Relaxed structures: CdTe

In CdTe, a fraction x of the Cd atoms was replaced by Hg. Every composition used one cell of 8 atoms with 4 of these sites, and the atoms and the lattice relaxed.

Cd3HgTe4 (P-43m), relaxed in PBEsol (VASP):
{"group": "P-43m", "cell": {"a": 6.499}, "sites": [["Cd", "3c", 0, 0.5, 0.5], ["Hg", "1a", 0, 0, 0], ["Te", "4e", 0.2507, 0.2507, 0.2507]]}

CdHgTe2 (P-4m2), relaxed in PBEsol (VASP):
{"group": "P-4m2", "cell": {"a": 4.602, "c": 6.504}, "sites": [["Cd", "1a", 0, 0, 0], ["Hg", "1c", 0.5, 0.5, 0.5], ["Te", "2g", 0, 0.5, 0.7511]]}

CdHg3Te4 (P-43m), relaxed in PBEsol (VASP):
{"group": "P-43m", "cell": {"a": 6.512}, "sites": [["Cd", "1b", 0.5, 0.5, 0.5], ["Hg", "3d", 0, 0, 0.5], ["Te", "4e", 0.2504, 0.2504, 0.7496]]}

CdHg3Te4 (P-43m), relaxed in LDA (Quantum ESPRESSO):
{"group": "P-43m", "cell": {"a": 6.445}, "sites": [["Cd", "1b", 0.5, 0.5, 0.5], ["Hg", "3d", 0, 0, 0.5], ["Te", "4e", 0.2507, 0.2507, 0.7493]]}
